Computed properties of GeBi2Sb2Se7 (P3m1)

This crystal was built from GeBi2Sb2Te7 (P3m1; itself made from GeSb4Te7 by substitution) by replacing Te by Se.

Structure relaxed by rVV10 in our DFT code. Also run on that structure: the hybrid HSE06@PBE (GPAW) and MS2 (GPAW). Relaxed separately: LDA (VASP).

Computing times, on virtual CPUs of a shared Intel Xeon (Granite Rapids) server
Method | k-points | One run
rVV10 (our DFT code) | 7×7×1 | not given
LDA (VASP) | 7×7×1 | not given
MS2 (GPAW) | 7×7×1 | 5.8 min on 4 CPUs
HSE06@PBE (GPAW) | 4×4×1 | 3.6 min on 2 CPUs
One run is the wall time to compute the 12-atom cell from scratch, at fixed geometry with those k-points, plus any analysis of its bands, orbitals and charges, which differs between methods.

The HSE06@PBE k-mesh misses a band edge, which was reached by a step of 0.41 eV along the rVV10 bands. Spin-orbit coupling is left out of the properties listed below, though the crystal holds Bi. The geometry comes from the rVV10 functional, which tends to make lattice constants too large, by up to about 3%.

Trigonal, P3m1 (No. 156), with a = 4.160 Å, c = 22.540 Å
Ge 1a (0, 0, 0.5034)
Sb 1b (1/3, 2/3, 0.6598), 1b (1/3, 2/3, 0.9112)
Se 1b (1/3, 2/3, 0.1557), 1c (2/3, 1/3, 0.8424), 1a (0, 0, 0.2709), 1c (2/3, 1/3, 0.5747), 1b (1/3, 2/3, 0.4320), 1a (0, 0, 0.9952), 1a (0, 0, 0.7283)
Bi 1c (2/3, 1/3, 0.0836), 1c (2/3, 1/3, 0.3428)

Ge has 6 Se at 2.89 Å; Bi has 6 Se at 2.90 to 3.13 Å; Sb has 6 Se at 2.86 to 3.07 Å.

Property | Method and value
Band gap (eV) | rVV10 gives 0.09, HSE06@PBE gives 0.33, MS2 gives 0.23, LDA gives 0.00
Formation energy (eV/atom) | rVV10 gives −0.309
Volume per atom (Å³) | rVV10 gives 28.14, LDA gives 25.44
Highest TO phonon at Γ (cm⁻¹) | rVV10 gives 187

The rVV10 gap is so narrow that the bands may be crossed or inverted.

At 0 K, rVV10 finds a vibration that is very soft or unstable.